Relaxed structures: LiTaO3

In LiTaO3, every Li atom was replaced by Na, K or Ag. Each began in the structure of LiTaO3, and the atoms and the lattice relaxed within its symmetry.

NaTaO3 (R3c), relaxed in LDA (Quantum ESPRESSO):
{"group": "R3c", "cell": {"a": 5.436, "c": 13.496}, "sites": [["Na", "6a", 0, 0, 0.2556], ["O", "18b", 0.0977, 0.3361, 0.0778], ["Ta", "6a", 0, 0, 0.4991]]}
